Relaxed structures: Na2La4Ta2S11O

Hydrostatic pressure was applied to Na2La4Ta2S11O. The atoms and the lattice relaxed at each pressure.

Na2La4Ta2S11O (P1), at 1.5 GPa, relaxed in r2SCAN:
20
Lattice="6.4358 0.0035 -0.0813 0.0023 7.2174 0.007 -6.3937 0.006 9.6327" pbc="T T T"
Ta 3.174 3.544 0.016
S 5.175 2.342 0.548
S 4.151 5.767 0.585
S 2.433 3.349 2.3
La -0.238 4.417 2.374
S 0.896 7.013 2.443
La 3.558 0.654 2.545
O -1.536 6.254 3.95
S -0.923 2.199 4.227
Ta -0.072 7.139 4.701
Na -3.113 3.692 4.838
S 2.113 1.166 5.296
S 1.06 5.056 5.31
S -0.839 0.175 6.975
La 0.272 2.834 7.073
S -2.4 3.915 7.363
La -3.596 6.497 7.378
S -4.309 1.49 9.036
S -5.294 4.785 9.102
Na -0.065 7.2 9.53

Na2La4Ta2S11O (P1), at 1.5 GPa, relaxed in PBEsol:
20
Lattice="6.2998 -0.0025 -0.0952 -0.0045 7.1473 0.0106 -6.2807 0.0168 9.5309" pbc="T T T"
Ta 3.104 3.484 0.011
S 5.102 2.306 0.543
S 4.01 5.705 0.564
S 2.375 3.299 2.305
La -0.233 4.387 2.345
S 0.856 6.968 2.404
La 3.496 0.666 2.497
O -1.546 6.139 3.892
S -0.921 2.184 4.201
Na -2.841 4.103 4.665
Ta -0.079 7.071 4.657
S 2.08 1.129 5.239
S 1.005 4.966 5.246
S -0.869 0.141 6.901
La 0.279 2.762 6.977
S -2.421 3.818 7.259
La -3.607 6.394 7.341
S -4.245 1.431 8.984
S -5.276 4.703 9.031
Na -0.128 7.108 9.414

Na2La4Ta2S11O (P1), at 3 GPa, relaxed in r2SCAN:
20
Lattice="6.3609 -0.016 -0.0757 -0.0197 7.1556 0.0165 -6.3118 0.038 9.5637" pbc="T T T"
Ta 3.147 3.493 0.008
S 5.127 2.279 0.536
S 4.074 5.699 0.592
S 2.421 3.308 2.313
La -0.216 4.349 2.349
S 0.811 6.974 2.432
La 3.495 0.638 2.546
O -1.592 6.144 3.986
S -0.944 2.18 4.226
Na -2.894 4.039 4.697
Ta -0.112 7.065 4.693
S 2.09 1.165 5.262
S 1.045 4.993 5.259
S -0.824 0.144 6.955
La 0.288 2.796 7.024
S -2.414 3.859 7.286
La -3.599 6.46 7.342
S -4.27 1.468 9.017
S -5.266 4.752 9.06
Na -0.092 7.125 9.478

Na2La4Ta2S11O (P1), at 3 GPa, relaxed in PBEsol:
20
Lattice="6.222 0.0029 -0.0893 0.0018 7.1198 0.0108 -6.1955 0.0118 9.4675" pbc="T T T"
Ta 3.071 3.47 0.013
S 5.077 2.304 0.529
S 3.959 5.688 0.546
S 2.37 3.303 2.312
La -0.233 4.372 2.339
S 0.84 6.954 2.379
La 3.462 0.673 2.466
O -1.54 6.11 3.87
S -0.912 2.182 4.189
Na -2.77 4.151 4.625
Ta -0.068 7.05 4.631
S 2.08 1.123 5.203
S 0.993 4.935 5.207
S -0.85 0.128 6.873
La 0.292 2.742 6.943
S -2.408 3.771 7.191
La -3.566 6.353 7.293
S -4.173 1.403 8.953
S -5.224 4.676 8.983
Na -0.115 7.075 9.356

Na2La4Ta2S11O (P1), at 4.5 GPa, relaxed in r2SCAN:
20
Lattice="6.2938 -0.0122 -0.0723 -0.0161 7.1259 0.0167 -6.2402 0.0343 9.5067" pbc="T T T"
Ta 3.116 3.476 0.01
S 5.1 2.273 0.53
S 4.028 5.682 0.573
S 2.411 3.309 2.316
La -0.22 4.337 2.347
S 0.795 6.958 2.41
La 3.463 0.642 2.516
O -1.585 6.106 3.963
S -0.941 2.174 4.217
Na -2.826 4.089 4.655
Ta -0.108 7.04 4.671
S 2.084 1.158 5.228
S 1.037 4.961 5.22
S -0.807 0.132 6.93
La 0.298 2.778 6.989
S -2.404 3.816 7.226
La -3.566 6.417 7.299
S -4.21 1.441 8.985
S -5.223 4.726 9.017
Na -0.084 7.092 9.425

Na2La4Ta2S11O (P1), at 4.5 GPa, relaxed in PBEsol:
20
Lattice="6.1536 0.0073 -0.0817 0.0062 7.095 0.0114 -6.1165 0.008 9.4087" pbc="T T T"
Ta 3.041 3.456 0.017
S 5.053 2.302 0.519
S 3.914 5.674 0.535
S 2.36 3.302 2.316
La -0.236 4.361 2.333
La 3.436 0.678 2.442
S 0.829 6.941 2.356
O -1.533 6.09 3.854
S -0.898 2.181 4.175
Na -2.72 4.163 4.595
Ta -0.056 7.032 4.607
S 2.083 1.123 5.171
S 0.984 4.91 5.173
S -0.83 0.121 6.848
La 0.306 2.728 6.914
S -2.39 3.734 7.133
La -3.524 6.318 7.245
S -4.104 1.38 8.919
S -5.172 4.657 8.938
Na -0.1 7.047 9.304

Na2La4Ta2S11O (P1), at 6 GPa, relaxed in r2SCAN:
20
Lattice="6.2327 -0.0091 -0.0666 -0.0128 7.0982 0.0171 -6.1714 0.0316 9.4549" pbc="T T T"
Ta 3.084 3.462 0.014
S 5.074 2.27 0.522
S 3.985 5.667 0.559
S 2.402 3.309 2.322
La -0.229 4.326 2.342
S 0.783 6.941 2.39
La 3.44 0.646 2.494
O -1.578 6.076 3.944
S -0.928 2.171 4.205
Na -2.776 4.1 4.631
Ta -0.096 7.017 4.648
S 2.086 1.153 5.2
S 1.032 4.934 5.189
S -0.79 0.121 6.904
La 0.31 2.762 6.96
S -2.384 3.782 7.178
La -3.531 6.38 7.258
S -4.154 1.42 8.957
S -5.183 4.704 8.975
Na -0.074 7.062 9.378

Na2La4Ta2S11O (P1), at 6 GPa, relaxed in PBEsol:
20
Lattice="6.0899 0.0088 -0.0726 0.0078 7.0714 0.0142 -6.0401 0.0101 9.356" pbc="T T T"
Ta 3.011 3.443 0.022
S 5.028 2.299 0.516
S 3.869 5.658 0.529
S 2.347 3.299 2.321
La -0.239 4.351 2.329
S 0.814 6.928 2.341
La 3.412 0.681 2.424
O -1.531 6.069 3.846
S -0.883 2.184 4.165
Na -2.68 4.162 4.571
Ta -0.049 7.016 4.591
S 2.087 1.126 5.146
S 0.974 4.889 5.145
S -0.807 0.12 6.828
La 0.323 2.718 6.889
S -2.367 3.706 7.082
La -3.484 6.291 7.202
S -4.035 1.365 8.884
S -5.122 4.643 8.897
Na -0.083 7.027 9.263
